Orthorhombic NbW2TiC4 from first principles

This crystal was built from NbW2MoC4 (Cmm2; itself made from WMoC2 by substitution) by replacing Mo by Ti.

We optimised the atoms and lattice with plane-wave r2SCAN, keeping the symmetry. For comparison we relaxed it with the hybrid HSE06.

Computing times, on virtual CPUs of a shared AMD EPYC server
Method | k-points | One run
r2SCAN | 10×10×8 | 2.4 min on 1 CPU
r2SCAN+SOC | 10×10×8 | 2.5 min on 2 CPUs
HSE06 | 8×8×7 | 88 s on 4 CPUs
HSE12s+SOC | 8×8×7 | 4.2 min on 16 CPUs
One run is the wall time to compute the 8-atom cell from scratch, at fixed geometry with those k-points, plus any analysis of its bands, orbitals and charges, which differs between methods.

The formation energy's elemental references include diamond-cubic C. The resistivity is only the part that phonons cause in a perfect, ordered crystal, by the Boltzmann equation with harmonic phonons and no thermal expansion. In tests, half of 74 compounds measured 1.1 to 2 times r2SCAN's value, or 1.2 to 2.1 times PBEsol's, in part from their defects. A quarter measured more, carbides often several times as much, and a few about a third less than was computed. Spin-orbit coupling is left out, and can matter with W: in tests with Ta, W, Re, Ir and Pt, leaving it out put the resistivity 4 to 36% low. With a mean free path under about 3 nm a real metal's resistivity begins to saturate. That is left out, and may be why PBEsol puts titanium's and vanadium's about 25% high. Vanadium's is 60% high in r2SCAN, which makes its coupling too strong. The mean over directions is the inverse of the mean conductivity, and is near a polycrystal's value. HSE06 tends to make a metal's bands too wide and its moments too large, so a GGA is often nearer to measurement.

data_NbW2TiC4
_symmetry_space_group_name_H-M 'Cmm2'
_symmetry_Int_Tables_number 35
_cell_length_a 5.625
_cell_length_b 5.931
_cell_length_c 5.169
_cell_angle_alpha 90
_cell_angle_beta 90
_cell_angle_gamma 90
loop_
_atom_site_label
_atom_site_fract_x
_atom_site_fract_y
_atom_site_fract_z
C1 0.25 0.25 0.9896
C2 0.2479 0 0.5117
Nb1 0 0.5 0.1676
Ti1 0 0 0.1527
W1 0 0.2474 0.6718

Formation energy (eV/atom): r2SCAN gives −0.193, HSE06 gives −0.139
Volume per atom (Å³): r2SCAN gives 10.78, HSE06 gives 10.63
Resistivity from phonons at 300 K (mean over directions), in μΩ cm: r2SCAN gives 78.0

It has no band gap in r2SCAN. It has none in HSE06 or HSE12s+SOC either.

At 0 K, r2SCAN finds no imaginary vibration in a supercell of 144 atoms.